Relaxed structures: Si2CN4

A uniaxial stress strained Si2CN4 along [010]. Positive strain is tensile. The atoms and the rest of the lattice relaxed, so that the only stress is the imposed one.

Si2CN4 (Aea2), relaxed in r2SCAN+rVV10:
{"group": "Aea2", "cell": {"a": 5.44, "b": 13.927, "c": 4.832}, "sites": [["C", "4a", 0, 0, 0.0509], ["N", "8b", 0.0228, 0.0858, 0.0576], ["N", "8b", 0.1247, 0.2267, 0.6515], ["Si", "8b", 0.096, 0.2019, 0.9984]]}

Si2CN4 (Aea2), -1% uniaxial strain along [010], relaxed in HSE06:
{"group": "Aea2", "cell": {"a": 5.524, "b": 13.762, "c": 4.87}, "sites": [["C", "4a", 0, 0, 0.0471], ["N", "8b", 0.0398, 0.0854, 0.0525], ["N", "8b", 0.1268, 0.2302, 0.6564], ["Si", "8b", 0.1003, 0.2037, 0.0005]]}

Si2CN4 (Aea2), -1% uniaxial strain along [010], relaxed in PBEsol:
{"group": "Aea2", "cell": {"a": 5.541, "b": 13.832, "c": 4.877}, "sites": [["C", "4a", 0, 0, 0.0483], ["N", "8b", 0.0402, 0.0856, 0.0542], ["N", "8b", 0.1263, 0.2299, 0.6549], ["Si", "8b", 0.1002, 0.2035, 0.9997]]}

Si2CN4 (Aea2), -1% uniaxial strain along [010], relaxed in r2SCAN:
{"group": "Aea2", "cell": {"a": 5.511, "b": 13.787, "c": 4.862}, "sites": [["C", "4a", 0, 0, 0.0488], ["N", "8b", 0.035, 0.0858, 0.0552], ["N", "8b", 0.1258, 0.2291, 0.6542], ["Si", "8b", 0.0996, 0.2034, 0.9992]]}

Si2CN4 (Aea2), -1% uniaxial strain along [010], relaxed in r2SCAN+rVV10:
{"group": "Aea2", "cell": {"a": 5.471, "b": 13.788, "c": 4.84}, "sites": [["C", "4a", 0, 0, 0.0524], ["N", "8b", 0.0237, 0.0864, 0.0598], ["N", "8b", 0.1243, 0.2268, 0.6501], ["Si", "8b", 0.0978, 0.2027, 0.9969]]}

Si2CN4 (Aea2), -0.5% uniaxial strain along [010], relaxed in HSE06:
{"group": "Aea2", "cell": {"a": 5.505, "b": 13.831, "c": 4.864}, "sites": [["C", "4a", 0, 0, 0.0472], ["N", "8b", 0.0364, 0.0853, 0.0523], ["N", "8b", 0.1267, 0.2297, 0.6563], ["Si", "8b", 0.099, 0.2032, 0.0007]]}

Si2CN4 (Aea2), -0.5% uniaxial strain along [010], relaxed in PBEsol:
{"group": "Aea2", "cell": {"a": 5.521, "b": 13.902, "c": 4.871}, "sites": [["C", "4a", 0, 0, 0.0482], ["N", "8b", 0.0368, 0.0856, 0.054], ["N", "8b", 0.1263, 0.2294, 0.6549], ["Si", "8b", 0.099, 0.203, 0]]}

Si2CN4 (Aea2), -0.5% uniaxial strain along [010], relaxed in r2SCAN:
{"group": "Aea2", "cell": {"a": 5.486, "b": 13.856, "c": 4.855}, "sites": [["C", "4a", 0, 0, 0.049], ["N", "8b", 0.0306, 0.0858, 0.0553], ["N", "8b", 0.1257, 0.2284, 0.6538], ["Si", "8b", 0.0982, 0.2028, 0.9993]]}

Si2CN4 (Aea2), -0.5% uniaxial strain along [010], relaxed in r2SCAN+rVV10:
{"group": "Aea2", "cell": {"a": 5.455, "b": 13.857, "c": 4.836}, "sites": [["C", "4a", 0, 0, 0.0517], ["N", "8b", 0.0231, 0.0861, 0.0587], ["N", "8b", 0.1245, 0.2268, 0.6508], ["Si", "8b", 0.0968, 0.2023, 0.9977]]}

Si2CN4 (Aea2), +0.5% uniaxial strain along [010], relaxed in HSE06:
{"group": "Aea2", "cell": {"a": 5.467, "b": 13.97, "c": 4.853}, "sites": [["C", "4a", 0, 0, 0.0468], ["N", "8b", 0.0315, 0.085, 0.0516], ["N", "8b", 0.1267, 0.2289, 0.6565], ["Si", "8b", 0.0967, 0.2022, 0.0014]]}

Si2CN4 (Aea2), +0.5% uniaxial strain along [010], relaxed in PBEsol:
{"group": "Aea2", "cell": {"a": 5.482, "b": 14.041, "c": 4.86}, "sites": [["C", "4a", 0, 0, 0.0478], ["N", "8b", 0.0317, 0.0852, 0.0532], ["N", "8b", 0.1262, 0.2285, 0.6551], ["Si", "8b", 0.0966, 0.202, 0.0007]]}

Si2CN4 (Aea2), +0.5% uniaxial strain along [010], relaxed in r2SCAN:
{"group": "Aea2", "cell": {"a": 5.451, "b": 13.996, "c": 4.845}, "sites": [["C", "4a", 0, 0, 0.0482], ["N", "8b", 0.0273, 0.0853, 0.0541], ["N", "8b", 0.1257, 0.2279, 0.6545], ["Si", "8b", 0.0961, 0.2019, 0.0003]]}

Si2CN4 (Aea2), +0.5% uniaxial strain along [010], relaxed in r2SCAN+rVV10:
{"group": "Aea2", "cell": {"a": 5.425, "b": 13.997, "c": 4.828}, "sites": [["C", "4a", 0, 0, 0.0503], ["N", "8b", 0.0223, 0.0855, 0.0567], ["N", "8b", 0.1248, 0.2267, 0.6521], ["Si", "8b", 0.0951, 0.2014, 0.999]]}

Si2CN4 (Aea2), +1% uniaxial strain along [010], relaxed in HSE06:
{"group": "Aea2", "cell": {"a": 5.45, "b": 14.04, "c": 4.847}, "sites": [["C", "4a", 0, 0, 0.0465], ["N", "8b", 0.0299, 0.0848, 0.0512], ["N", "8b", 0.1267, 0.2286, 0.6567], ["Si", "8b", 0.0957, 0.2017, 0.0018]]}

Si2CN4 (Aea2), +1% uniaxial strain along [010], relaxed in PBEsol:
{"group": "Aea2", "cell": {"a": 5.464, "b": 14.111, "c": 4.854}, "sites": [["C", "4a", 0, 0, 0.0475], ["N", "8b", 0.03, 0.085, 0.0527], ["N", "8b", 0.1262, 0.2282, 0.6553], ["Si", "8b", 0.0955, 0.2015, 0.0012]]}

Si2CN4 (Aea2), +1% uniaxial strain along [010], relaxed in r2SCAN:
{"group": "Aea2", "cell": {"a": 5.435, "b": 14.065, "c": 4.84}, "sites": [["C", "4a", 0, 0, 0.0478], ["N", "8b", 0.0262, 0.0851, 0.0535], ["N", "8b", 0.1257, 0.2277, 0.6548], ["Si", "8b", 0.0951, 0.2014, 0.0008]]}

Si2CN4 (Aea2), +1% uniaxial strain along [010], relaxed in r2SCAN+rVV10:
{"group": "Aea2", "cell": {"a": 5.41, "b": 14.066, "c": 4.824}, "sites": [["C", "4a", 0, 0, 0.0497], ["N", "8b", 0.0219, 0.0852, 0.0558], ["N", "8b", 0.1248, 0.2266, 0.6526], ["Si", "8b", 0.0942, 0.201, 0.9996]]}

Si2CN4 (Aea2), +1% uniaxial strain along [010], other dimensions held, relaxed in HSE06:
{"group": "Aea2", "cell": {"a": 5.485, "b": 14.04, "c": 4.858}, "sites": [["C", "4a", 0, 0, 0.0454], ["N", "8b", 0.0331, 0.0846, 0.0498], ["N", "8b", 0.1274, 0.2294, 0.6579], ["Si", "8b", 0.0965, 0.202, 0.0026]]}

Si2CN4 (Aea2), +1% uniaxial strain along [010], other dimensions held, relaxed in PBEsol:
{"group": "Aea2", "cell": {"a": 5.501, "b": 14.111, "c": 4.865}, "sites": [["C", "4a", 0, 0, 0.0462], ["N", "8b", 0.0335, 0.0849, 0.0511], ["N", "8b", 0.1271, 0.2291, 0.6567], ["Si", "8b", 0.0963, 0.2018, 0.0021]]}

Si2CN4 (Aea2), +1% uniaxial strain along [010], other dimensions held, relaxed in r2SCAN:
{"group": "Aea2", "cell": {"a": 5.468, "b": 14.065, "c": 4.85}, "sites": [["C", "4a", 0, 0, 0.0467], ["N", "8b", 0.0295, 0.0849, 0.0521], ["N", "8b", 0.1265, 0.2285, 0.656], ["Si", "8b", 0.0959, 0.2017, 0.0015]]}

Si2CN4 (Aea2), +1% uniaxial strain along [010], other dimensions held, relaxed in r2SCAN+rVV10:
{"group": "Aea2", "cell": {"a": 5.44, "b": 14.066, "c": 4.832}, "sites": [["C", "4a", 0, 0, 0.0486], ["N", "8b", 0.0252, 0.0851, 0.0545], ["N", "8b", 0.1256, 0.2274, 0.6538], ["Si", "8b", 0.095, 0.2013, 0.0003]]}
